Relaxed structures: Fe6Al2C

In Fe6Al2C, one Fe atom in 24 (14-fold site) was replaced by Mn, Co or Mo. All runs used one cell of 36 atoms, in which the atoms and the lattice relaxed.

Fe6Al2C (P4/mmm), spin-polarized, relaxed in PBEsol:
{"group": "P4/mmm", "cell": {"a": 3.748, "c": 6.886}, "sites": [["Al", "2g", 0, 0, 0.2493], ["C", "1c", 0.5, 0.5, 0], ["Fe", "2e", 0, 0.5, 0.5], ["Fe", "2f", 0, 0.5, 0], ["Fe", "2h", 0.5, 0.5, 0.2744]]}

Fe6Al2C (P4/mmm), spin-polarized, relaxed in r2SCAN (doubtful):
{"group": "P4/mmm", "cell": {"a": 3.784, "c": 7.152}, "sites": [["Al", "2g", 0, 0, 0.2529], ["C", "1c", 0.5, 0.5, 0], ["Fe", "2e", 0, 0.5, 0.5], ["Fe", "2f", 0, 0.5, 0], ["Fe", "2h", 0.5, 0.5, 0.2733]]}

Mn substituting for Fe (14-fold site) in Fe6Al2C (P4/mmm), 1 in 24, spin-polarized, relaxed in PBEsol:
{"group": "Immm", "cell": {"a": 7.514, "b": 7.514, "c": 13.743}, "sites": [["Al", "8m", 0.2466, 0.5, 0.3748], ["Al", "8m", 0.249, 0, 0.375], ["C", "4g", 0, 0.2511, 0], ["C", "4h", 0, 0.2502, 0.5], ["Fe", "2b", 0, 0.5, 0.5], ["Fe", "2c", 0, 0, 0.5], ["Fe", "2d", 0, 0.5, 0], ["Fe", "4i", 0, 0, 0.2487], ["Fe", "4j", 0, 0.5, 0.2494], ["Fe", "8k", 0.25, 0.25, 0.25], ["Fe", "8l", 0, 0.2495, 0.3622], ["Fe", "8l", 0, 0.251, 0.1376], ["Fe", "8n", 0.2494, 0.2498, 0.5], ["Mn", "2a", 0, 0, 0]]}

Mn substituting for Fe (14-fold site) in Fe6Al2C (P4/mmm), 1 in 24, spin-polarized, relaxed in r2SCAN (doubtful):
{"group": "Immm", "cell": {"a": 7.732, "b": 7.756, "c": 13.744}, "sites": [["Al", "8m", 0.2471, 0.5, 0.3725], ["Al", "8m", 0.2499, 0.5, 0.1277], ["C", "4g", 0, 0.2557, 0], ["C", "4h", 0, 0.25, 0.5], ["Fe", "2b", 0, 0.5, 0.5], ["Fe", "2c", 0, 0, 0.5], ["Fe", "2d", 0, 0.5, 0], ["Fe", "4i", 0, 0, 0.2488], ["Fe", "4j", 0, 0.5, 0.2507], ["Fe", "8k", 0.25, 0.25, 0.25], ["Fe", "8l", 0, 0.2484, 0.3622], ["Fe", "8l", 0, 0.2515, 0.1387], ["Fe", "8n", 0.2482, 0.2533, 0], ["Mn", "2a", 0, 0, 0]]}

Co substituting for Fe (14-fold site) in Fe6Al2C (P4/mmm), 1 in 24, spin-polarized, relaxed in PBEsol:
{"group": "Immm", "cell": {"a": 7.498, "b": 7.499, "c": 13.742}, "sites": [["Al", "8m", 0.2487, 0.5, 0.3757], ["Al", "8m", 0.2499, 0.5, 0.1244], ["C", "4g", 0, 0.2503, 0], ["C", "4h", 0, 0.25, 0.5], ["Co", "2b", 0, 0.5, 0.5], ["Fe", "2a", 0, 0, 0], ["Fe", "2c", 0, 0, 0.5], ["Fe", "2d", 0, 0.5, 0], ["Fe", "4i", 0, 0, 0.2497], ["Fe", "4j", 0, 0.5, 0.2495], ["Fe", "8k", 0.25, 0.25, 0.25], ["Fe", "8l", 0, 0.25, 0.1373], ["Fe", "8l", 0, 0.25, 0.3628], ["Fe", "8n", 0.2494, 0.2498, 0.5]]}

Mo substituting for Fe (14-fold site) in Fe6Al2C (P4/mmm), 1 in 24, spin-polarized, relaxed in PBEsol:
{"group": "Immm", "cell": {"a": 7.591, "b": 7.684, "c": 13.456}, "sites": [["Al", "8m", 0.2397, 0.5, 0.3733], ["Al", "8m", 0.2477, 0, 0.3735], ["C", "4g", 0, 0.2621, 0], ["C", "4h", 0, 0.25, 0.5], ["Fe", "2b", 0, 0.5, 0.5], ["Fe", "2c", 0, 0, 0.5], ["Fe", "2d", 0, 0.5, 0], ["Fe", "4i", 0, 0, 0.2458], ["Fe", "4j", 0, 0.5, 0.2496], ["Fe", "8k", 0.25, 0.25, 0.25], ["Fe", "8l", 0, 0.2473, 0.3599], ["Fe", "8l", 0, 0.2547, 0.1403], ["Fe", "8n", 0.2473, 0.2448, 0.5], ["Mo", "2a", 0, 0, 0]]}

Mo substituting for Fe (14-fold site) in Fe6Al2C (P4/mmm), 1 in 24, spin-polarized, relaxed in r2SCAN (doubtful):
{"group": "Immm", "cell": {"a": 7.679, "b": 7.797, "c": 13.838}, "sites": [["Al", "8m", 0.2423, 0.5, 0.3734], ["Al", "8m", 0.2468, 0, 0.3707], ["C", "4g", 0, 0.2626, 0], ["C", "4h", 0, 0.2487, 0.5], ["Fe", "2b", 0, 0.5, 0.5], ["Fe", "2c", 0, 0, 0.5], ["Fe", "2d", 0, 0.5, 0], ["Fe", "4i", 0, 0, 0.2447], ["Fe", "4j", 0, 0.5, 0.2509], ["Fe", "8k", 0.25, 0.25, 0.25], ["Fe", "8l", 0, 0.2459, 0.361], ["Fe", "8l", 0, 0.2561, 0.1387], ["Fe", "8n", 0.2463, 0.2386, 0.5], ["Mo", "2a", 0, 0, 0]]}
